Crystal record: Zr2I5Br (Amm2)

The starting structure is a calculated one from the Open Quantum Materials Database.

Method
r2SCAN+D3(BJ): meta-GGA DFT (VASP), gave the structure
HSE06+D3(BJ): hybrid DFT (VASP), at the r2SCAN+D3(BJ) geometry
rev-vdW-DF2: plane-wave DFT (VASP), relaxed for itself
PBEsol+SOC: plane-wave DFT (VASP), at the r2SCAN+D3(BJ) geometry

Computing times, on virtual CPUs of a shared Intel Xeon server
Method | k-points | One run
r2SCAN+D3(BJ) (VASP) | 5×6×6 | not given
r2SCAN+D3(BJ) (GPAW) | 5×6×6 | 5.4 min on 8 CPUs
rev-vdW-DF2 (VASP) | 5×6×6 | not given
PBEsol+SOC (VASP) | 5×6×6 | not given
r2SCAN-L (VASP) | 5×6×6 | not given
r2SCAN (VASP) | 5×6×6 | not given
HSE12s (VASP) | 3×3×3 | not given
HSE06+D3(BJ) (VASP) | 6×6×6 | not given
One run is the wall time to compute the 8-atom cell from scratch, at fixed geometry with those k-points, plus any analysis of its bands, orbitals and charges, which differs between methods. HSE06+D3(BJ) (VASP) takes its exact exchange from every second k-point along each axis.

The formation energy's elemental references include the Br2 molecule and the I2 molecule.

Structure
data_Zr2I5Br
_symmetry_space_group_name_H-M 'Amm2'
_symmetry_Int_Tables_number 38
_cell_length_a 6.53
_cell_length_b 12.781
_cell_length_c 7.225
_cell_angle_alpha 90
_cell_angle_beta 90
_cell_angle_gamma 90
loop_
_atom_site_label
_atom_site_fract_x
_atom_site_fract_y
_atom_site_fract_z
Br1 0.5 0 0.6932
Zr1 0.2639 0 0.999
I1 0 0 0.3261
I2 0 0.3412 0.3268
I3 0.5 0.1664 0.1642

Properties
Property | r2SCAN+D3(BJ) | HSE06+D3(BJ) | rev-vdW-DF2 | PBEsol+SOC
Band gap (eV) | 0.14 | 0.70 | 0.00 | 0.00
Formation energy (eV/atom) | −1.462 | n/a | −1.356 | n/a
Volume per atom (Å³) | 37.69 | n/a | 36.71 | n/a